Relaxed structures: Pt2AgZn2

Films of Pt2AgZn2 were cut with (100) or (101) faces. Each has the bulk's composition, and bare surfaces. Indices refer to the conventional cell of the ordered crystal (P4/mbm). The in-plane lattice was held at the bulk's, and all atoms relaxed.

Pt2AgZn2 (P4/mbm), relaxed in PBEsol:
{"group": "P4/mbm", "cell": {"a": 7.339, "c": 2.823}, "sites": [["Ag", "2a", 0, 0, 0], ["Pt", "4g", 0.1377, 0.6377, 0], ["Zn", "4h", 0.1604, 0.3396, 0.5]]}

The (100) surface of Pt2AgZn2 (P4/mbm), 11.0 Å film, relaxed in r2SCAN:
15
Lattice="7.394 0 0 0 2.8357 0 0 0 22.6945" pbc="T T F"
Pt 4.892 0 6.623
Zn 2.762 1.418 6.602
Ag 0.11 0 7.556
Pt 2.66 0 8.729
Zn 4.913 1.418 8.77
Zn 1.156 1.418 10.196
Pt 6.359 0 10.305
Ag 3.697 0 11.347
Pt 1.035 0 12.39
Zn 6.238 1.418 12.498
Zn 2.481 1.418 13.925
Pt 4.734 0 13.965
Ag 7.284 0 15.139
Pt 2.502 0 16.071
Zn 4.632 1.418 16.093

The (100) surface of Pt2AgZn2 (P4/mbm), 11.0 Å film, relaxed in PBEsol:
15
Lattice="7.3393 0 0 0 2.8228 0 0 0 22.6945" pbc="T T F"
Zn 2.7 1.411 6.598
Pt 4.841 0 6.668
Ag 0.091 0 7.645
Pt 2.675 0 8.722
Zn 4.903 1.411 8.805
Zn 1.15 1.411 10.149
Pt 6.311 0 10.358
Ag 3.67 0 11.347
Pt 1.028 0 12.337
Zn 6.19 1.411 12.545
Zn 2.436 1.411 13.889
Pt 4.664 0 13.972
Ag 7.248 0 15.05
Pt 2.498 0 16.027
Zn 4.64 1.411 16.096

The (101) surface of Pt2AgZn2 (P4/mbm), 10.5 Å film, relaxed in r2SCAN:
40
Lattice="7.394 0 0 0 7.9191 0 0 0 23.0672" pbc="T T F"
Zn 1.181 1.722 6.66
Pt 4.734 5.961 6.84
Ag 7.335 6.909 7.163
Zn 6.345 4.105 7.291
Pt 2.628 7.75 7.31
Ag 3.692 2.498 7.829
Zn 2.439 5.25 7.766
Pt 6.369 1.595 7.908
Pt 1.041 3.371 8.562
Zn 4.807 7.671 8.643
Zn 1.166 0.766 9.166
Pt 4.735 4.871 9.22
Ag 0.014 5.773 9.786
Zn 6.259 3.04 10.015
Pt 2.677 6.804 9.957
Zn 2.538 4.243 10.427
Pt 6.35 0.453 10.515
Ag 3.701 1.526 10.597
Pt 1.044 2.353 11.237
Zn 4.881 6.457 11.277
Pt 4.741 3.913 11.831
Zn 1.184 7.727 11.791
Ag 0.004 4.739 12.47
Zn 6.235 2.023 12.64
Pt 2.653 5.813 12.552
Zn 2.562 3.226 13.052
Pt 6.374 7.381 13.11
Ag 3.711 0.492 13.282
Pt 1.038 1.394 13.847
Zn 4.863 5.5 13.901
Zn 1.11 6.514 14.425
Pt 4.738 2.895 14.505
Ag 7.389 3.768 15.238
Pt 2.672 4.671 15.159
Zn 6.136 1.016 15.301
Zn 2.648 2.161 15.776
Pt 6.325 6.434 15.757
Ag 3.638 7.276 15.904
Pt 1.037 0.304 16.227
Zn 4.878 4.544 16.408

The (101) surface of Pt2AgZn2 (P4/mbm), 10.5 Å film, relaxed in PBEsol:
40
Lattice="7.3393 0 0 0 7.8634 0 0 0 23.0672" pbc="T T F"
Zn 1.179 1.726 6.661
Pt 4.708 5.988 6.854
Ag 7.293 6.886 7.235
Zn 6.309 4.124 7.303
Pt 2.628 7.712 7.308
Zn 2.412 5.22 7.757
Pt 6.315 1.607 7.909
Ag 3.656 2.488 7.902
Pt 1.025 3.349 8.58
Zn 4.764 7.649 8.683
Zn 1.168 0.768 9.164
Pt 4.688 4.857 9.212
Ag 0.007 5.732 9.807
Zn 6.202 3.034 10.018
Pt 2.654 6.748 9.955
Zn 2.515 4.204 10.428
Pt 6.318 0.467 10.525
Ag 3.671 1.511 10.621
Pt 1.028 2.328 11.24
Zn 4.853 6.425 11.275
Pt 4.697 3.894 11.827
Zn 1.183 7.661 11.792
Ag 0.001 4.711 12.446
Pt 2.648 5.755 12.542
Zn 6.184 2.018 12.639
Zn 2.532 3.188 13.049
Pt 6.324 7.337 13.113
Ag 3.677 0.49 13.261
Pt 1.019 1.365 13.855
Zn 4.838 5.454 13.903
Zn 1.095 6.436 14.384
Pt 4.695 2.873 14.487
Ag 7.325 3.734 15.165
Pt 2.645 4.615 15.158
Zn 6.082 1.002 15.31
Zn 2.639 2.098 15.764
Pt 6.297 6.373 15.759
Ag 3.623 7.199 15.832
Pt 1.039 0.234 16.213
Zn 4.848 4.496 16.407
